Relaxed structures: Zr3Ir

In Zr3Ir, a fraction x of the Zr atoms was replaced by Ta. Every composition used one cell of 8 atoms with 6 of these sites, and the atoms and the lattice relaxed.

Zr3Ir (Pm-3n), relaxed in BEEF-vdW (VASP):
{"group": "Pm-3n", "cell": {"a": 5.429}, "sites": [["Ir", "2a", 0, 0, 0], ["Zr", "6c", 0, 0.5, 0.25]]}

Zr5TaIr2 (P-4m2), relaxed in PBEsol (VASP):
{"group": "P-4m2", "cell": {"a": 5.312, "c": 5.297}, "sites": [["Ir", "2g", 0, 0.5, 0.2437], ["Ta", "1a", 0, 0, 0], ["Zr", "1d", 0, 0, 0.5], ["Zr", "4k", 0.2478, 0.5, 0.7515]]}

Zr5TaIr2 (P-4m2), relaxed in BEEF-vdW (VASP):
{"group": "P-4m2", "cell": {"a": 5.389, "c": 5.366}, "sites": [["Ir", "2g", 0, 0.5, 0.2441], ["Ta", "1a", 0, 0, 0], ["Zr", "1d", 0, 0, 0.5], ["Zr", "4k", 0.2477, 0.5, 0.7518]]}

Zr3Ta3Ir2 (R32), relaxed in PBEsol (VASP):
{"group": "R32", "cell": {"a": 7.403, "c": 9.026}, "sites": [["Ir", "6c", 0, 0, 0.2451], ["Ta", "9d", 0, 0.7523, 0], ["Zr", "9e", 0, 0.2499, 0.5]]}

Zr3Ta3Ir2 (R32), relaxed in BEEF-vdW (VASP):
{"group": "R32", "cell": {"a": 7.498, "c": 9.14}, "sites": [["Ir", "6c", 0, 0, 0.2453], ["Ta", "9d", 0, 0.7526, 0], ["Zr", "9e", 0, 0.2501, 0.5]]}

ZrTa5Ir2 (P-4m2), relaxed in PBEsol (VASP):
{"group": "P-4m2", "cell": {"a": 5.152, "c": 5.144}, "sites": [["Ir", "2g", 0, 0.5, 0.2537], ["Ta", "1c", 0.5, 0.5, 0.5], ["Ta", "4j", 0, 0.2488, 0.7494], ["Zr", "1b", 0.5, 0.5, 0]]}

ZrTa5Ir2 (P-4m2), relaxed in BEEF-vdW (VASP):
{"group": "P-4m2", "cell": {"a": 5.212, "c": 5.205}, "sites": [["Ir", "2g", 0, 0.5, 0.2535], ["Ta", "1c", 0.5, 0.5, 0.5], ["Ta", "4j", 0, 0.2488, 0.7492], ["Zr", "1b", 0.5, 0.5, 0]]}

Ta3Ir (Pm-3n), relaxed in BEEF-vdW (VASP):
{"group": "Pm-3n", "cell": {"a": 5.173}, "sites": [["Ir", "2a", 0, 0, 0], ["Ta", "6c", 0, 0.5, 0.25]]}
